Relaxed structures: In2GaSe3

In In2GaSe3, one Ga atom in 6 was replaced by Si or Pb. All runs used one cell of 36 atoms, in which the atoms and the lattice relaxed.

Si substituting for Ga in In2GaSe3 (C2/m), 1 in 6, relaxed in r2SCAN+D3(BJ):
36
Lattice="5.6671 -5.985 0.0279 5.6671 5.985 0.0279 -4.9633 0 13.5971" pbc="T T T"
In 4.343 -2.003 0.276
In 10.019 0 0.309
In 4.343 2.003 0.276
Se 3.257 -3.993 1.646
Se 3.238 0 1.602
Se 3.257 3.993 1.646
Se 6.356 -3.992 3.12
Se 6.345 0 3.128
Se 6.356 3.992 3.12
Ga 5.508 -2.004 4.387
Ga -0.154 0 4.383
Ga 5.508 2.004 4.387
In 2.856 -2.007 4.744
In 2.856 2.007 4.744
In 8.518 0 4.801
Se 1.623 -3.982 6.09
Se 1.674 0 6.089
Se 1.623 3.982 6.09
Se 4.701 -4.024 7.618
Se 4.679 0 7.562
Se 4.701 4.024 7.618
In 3.475 -2.03 8.893
In 3.475 2.03 8.893
In -2.19 0 9.021
Si 6.4 0 9.213
Ga 0.84 -1.976 9.266
Ga 0.84 1.976 9.266
Se 5.718 -1.888 10.508
Se 5.718 1.888 10.508
Se 0.083 0 10.598
Se 3.172 -3.962 11.972
Se 3.152 0 12.019
Se 3.172 3.962 11.972
In -3.592 0 13.279
In 2.07 -1.993 13.38
In 2.07 1.993 13.38

Si substituting for Ga in In2GaSe3 (C2/m), 1 in 6, relaxed in rVV10:
36
Lattice="5.8339 -6.1589 0.0624 5.8339 6.1589 0.0624 -5.0248 0 13.2709" pbc="T T T"
In 4.462 -2.059 0.236
In 4.462 2.059 0.236
In 10.294 0 0.286
Se 3.403 -4.11 1.678
Se 3.397 0 1.651
Se 3.403 4.11 1.678
Se 6.553 -4.115 3.034
Se 6.537 0 3.036
Se 6.553 4.115 3.034
Ga 5.696 -2.065 4.34
Ga -0.132 0 4.313
Ga 5.696 2.065 4.34
In 2.963 -2.066 4.633
In 2.963 2.066 4.633
In 8.786 0 4.711
Se 1.719 -4.097 6.024
Se 1.783 0 6.04
Se 1.719 4.097 6.024
Se 4.858 -4.128 7.406
Se 4.925 0 7.417
Se 4.858 4.128 7.406
In 3.656 -2.082 8.787
In -2.198 0 8.787
In 3.656 2.082 8.787
Ga 0.928 -2.026 9.009
Ga 0.928 2.026 9.009
Si 6.664 0 9.086
Se 0.149 -4.227 10.324
Se 0.149 4.227 10.324
Se 0.128 0 10.389
Se 3.287 -4.081 11.68
Se 3.242 0 11.717
Se 3.287 4.081 11.68
In -3.618 0 13.058
In 2.207 -2.055 13.166
In 2.207 2.055 13.166

Pb substituting for Ga in In2GaSe3 (C2/m), 1 in 6, relaxed in r2SCAN+D3(BJ):
36
Lattice="5.7463 -6.0231 0.054 5.7463 6.0231 0.054 -4.9714 0 13.4931" pbc="T T T"
In 4.376 -2.004 0.278
In 4.376 2.004 0.278
In 10.125 0 0.397
Se 3.287 -3.998 1.668
Se 3.296 0 1.667
Se 3.287 3.998 1.668
Se 6.425 -3.988 3.109
Se 6.416 0 3.117
Se 6.425 3.988 3.109
Ga -0.184 0 4.282
Ga 5.577 -2.002 4.39
Ga 5.577 2.002 4.39
In 2.884 -1.994 4.69
In 8.642 0 4.715
In 2.884 1.994 4.69
Se 1.684 -4.038 6.02
Se 1.616 0 5.969
Se 1.684 4.038 6.02
Se 4.407 0 7.431
Se -0.787 -2.052 7.482
Se -0.787 2.052 7.482
In 3.6 -2.095 8.904
In -1.765 0 8.9
In 3.6 2.095 8.904
Pb 6.746 0 8.961
Ga 0.967 -2.068 9.255
Ga 0.967 2.068 9.255
Se -0.013 -3.932 10.541
Se 0.309 0 10.544
Se -0.013 3.932 10.541
Se 3.191 -4.043 11.995
Se 3.263 0 12.015
Se 3.191 4.043 11.995
In -3.633 0 13.338
In 2.134 -2.008 13.355
In 2.134 2.008 13.355

Pb substituting for Ga in In2GaSe3 (C2/m), 1 in 6, relaxed in rVV10:
36
Lattice="5.9075 -6.2048 0.0967 5.9075 6.2048 0.0967 -5.0076 0 13.1758" pbc="T T T"
In 4.5 -2.066 0.218
In 4.5 2.066 0.218
In 10.412 0 0.398
Se 3.44 -4.117 1.698
Se 3.439 0 1.683
Se 3.44 4.117 1.698
Se 6.614 -4.108 3.042
Se 6.613 0 3.05
Se 6.614 4.108 3.042
Ga -0.158 0 4.24
Ga 5.762 -2.063 4.36
Ga 5.762 2.063 4.36
In 2.991 -2.052 4.57
In 2.991 2.052 4.57
In 8.906 0 4.679
Se 1.738 0 5.927
Se 1.772 -4.149 5.97
Se 1.772 4.149 5.97
Se 4.58 0 7.27
Se 5.129 -4.11 7.385
Se 5.129 4.11 7.385
Pb 7.013 0 8.747
In 3.779 -2.155 8.79
In -1.752 0 8.796
In 3.779 2.155 8.79
Ga 1.065 -2.133 9.059
Ga 1.065 2.133 9.059
Se 0.094 -4.069 10.372
Se 0.415 0 10.403
Se 0.094 4.069 10.372
Se 3.327 -4.164 11.705
Se 3.408 0 11.734
Se 3.327 4.164 11.705
In -3.631 0 13.071
In 2.302 -2.069 13.156
In 2.302 2.069 13.156
